Na6SiSe (P-6m2)

This crystal was derived from Na6CTe (P-6m2; itself made from Na3Sb by substitution) by replacing Te by Se, then replacing C by Si.

Method
Structure relaxed by PBEsol in the program Quantum ESPRESSO. Relaxed separately: the machine-learned potential MACE-MPA-0.

Computing times, on virtual CPUs of a shared server
Method | k-points | One run
PBEsol (Quantum ESPRESSO) | 10×10×5 | 1.7 min on 4 CPUs
SCAN (VASP) | 10×10×5 | not given
MACE-MPA-0 | n/a | under 1 s on 1 CPU
One run is the wall time to compute the 8-atom cell from scratch, at fixed geometry with those k-points, plus any analysis of its bands, orbitals and charges, which differs between methods.

A machine-learned potential finds that this structure, once disturbed, distorts and gains at least 27 meV per atom. The density of states is a broadened average over interpolated bands, and can be 20% or more from the value at the Fermi level itself.

Structure
The crystal is hexagonal (P-6m2). Its primitive cell in JSON:
{"lattice_angstrom": [[5.1386, 0.0, 0.0], [-2.5693, 4.4501, 0.0], [0.0, 0.0, 9.159]], "species": ["Si", "Na", "Na", "Na", "Na", "Na", "Na", "Se"], "fractional": [[0.6667, 0.3333, 0.5], [0.3333, 0.6667, 0.6599], [0.6667, 0.3333, 0.1864], [0.0, 0.0, 0.0], [0.0, 0.0, 0.5], [0.3333, 0.6667, 0.3401], [0.6667, 0.3333, 0.8136], [0.3333, 0.6667, 0.0]]}

Properties
Property | PBEsol | MACE-MPA-0
Formation energy (eV/atom) | −0.283 | −0.304
Volume per atom (Å³) | 26.18 | 26.58
Bulk modulus (GPa) | n/a | 17
Density of states at E_F (states/eV per atom) | 0.27 | n/a

It has no band gap in PBEsol.

Stability
At 0 K, MACE-MPA-0 finds it unstable, with imaginary vibration in a supercell of 32 atoms (down to 28i cm⁻¹).